Crystal record: Li4ZnGeO4 (C2/m)

This crystal was modelled from Li4HgGeO4 (C2/m; itself made from Na2HgO2 by substitution) by replacing Hg by Zn.

Structure relaxed by PBEsol in the program VASP. Relaxed separately: the machine-learned potential MACE-MPA-0.

Computing times, on virtual CPUs of a shared server
Method | k-points | One run
PBEsol (VASP) | 11×6×11 | 3.8 min on 2 CPUs
MACE-MPA-0 | n/a | under 1 s on 1 CPU
One run is the wall time to compute the 10-atom cell from scratch, at fixed geometry with those k-points, plus any analysis of its bands, orbitals and charges, which differs between methods.

A machine-learned potential finds that this structure, once disturbed, distorts and gains at least 172 meV per atom.

The crystal is monoclinic (C2/m). Its primitive cell in extended XYZ format, in Å:
10
Lattice="0 2.9025 0 -1.4459 0 5.7305 6.0944 -1.4512 0.0265" pbc="T T T"
Li 2.924 0 3.761
Li 0.999 1.451 4.794
Li 3.65 0 0.963
Li 1.725 1.451 1.996
O 0.999 0 3.299
O 2.892 1.451 5.307
O 1.757 0 0.45
O 3.65 1.451 2.458
Ge 0 0 0
Zn -0.723 0 2.865

Li has 5 O at 1.96 to 2.12 Å.

Property | PBEsol | MACE-MPA-0
Formation energy (eV/atom) | −1.496 | −1.550
Volume per atom (Å³) | 10.15 | 10.79
Bulk modulus (GPa) | n/a | 69

It has no band gap in PBEsol.

At 0 K, MACE-MPA-0 finds it unstable, with imaginary vibration at the zone centre (down to 185i cm⁻¹).